Computed properties of CoNi5Al2 (I4/mmm)

CoNi5Al2 was derived from Ni3Al (Pm-3m) by replacing 16.7% of the Ni by Pt in an ordered pattern, then replacing Pt by Co.

How was it computed?
We optimised the atoms and lattice with plane-wave r2SCAN, keeping the symmetry. For comparison we relaxed it with the hybrid HSE06, PBEsol and the machine-learned potential PET-OMat-S.

Computing times, on virtual CPUs of a shared AMD EPYC server
Method | k-points | One run
r2SCAN | 11×11×11 | 2.3 min on 1 CPU
PBEsol | 11×11×11 | 1.7 min on 1 CPU
r2SCAN (second run) | 11×11×11 | 1.7 min on 1 CPU
HSE06 | 9×9×9 | 87 s on 16 CPUs
PET-OMat-S | n/a | under 1 s on 1 CPU
PBEsol+DMFT (w2dynamics) | 12×12×12 | not given
One run is the wall time to compute the 8-atom cell from scratch, at fixed geometry with those k-points, plus any analysis of its bands, orbitals and charges, which differs between methods. DMFT's k-points and times are for primitive cells, which can have fewer atoms, and one run covers its bands and all the iterations of its loop.

r2SCAN tends to overstate a metal's moments. HSE06 tends to make a metal's bands too wide and its moments too large, so a GGA is often nearer to measurement. The density of states is a broadened average over interpolated bands, and can be 20% or more from the value at the Fermi level itself. The spins were started parallel, and another order may lie lower.

Where are the atoms?
The crystal is tetragonal (I4/mmm). Its primitive cell in extended XYZ format, in Å:
8
Lattice="3.4782 0 3.5664 0 3.5664 3.5664 -3.4782 0 3.5664" pbc="T T T"
Al 0 0 0
Al 0 0 3.566
Co 0 1.783 1.783
Ni 0 1.783 5.35
Ni 1.739 0 1.783
Ni -1.739 0 1.783
Ni -1.739 1.783 3.566
Ni 1.739 1.783 3.566

What does the calculation predict?
Formation energy (eV/atom): r2SCAN gives −0.367, PBEsol gives −0.386, PET-OMat-S gives −0.377
Spin moment per atom (μB): r2SCAN gives 0.37, HSE06 gives 0.51, PBEsol gives 0.32
Volume per atom (Å³): r2SCAN gives 11.06, PBEsol gives 10.92, PET-OMat-S gives 11.26
Bulk modulus (GPa): PET-OMat-S gives 180
Density of states at E_F (states/eV per atom): r2SCAN gives 0.64, HSE06 gives 0.28, PBEsol gives 0.98
Highest phonon at Γ (cm⁻¹): PBEsol gives 365, PET-OMat-S gives 350

It has no band gap in r2SCAN, and the states at the Fermi level are mainly Ni d. It has none in HSE06 either. The force field EAM disagrees on the bulk modulus, giving 116 GPa. Dynamical mean-field theory (PBEsol+DMFT in w2dynamics; U = 7.3 eV and J = 0.88 eV on Co d; U = 8.5 eV and J = 0.93 eV on Ni d) describes the paramagnet at 600 K. Such results depend on U and J. The paramagnet is a Fermi liquid. It has a mass enhancement of 2.0 and unscreened d moments of up to 0.9 μB.

What is known of its stability?
At 0 K, PBEsol finds no imaginary vibration at the zone centre.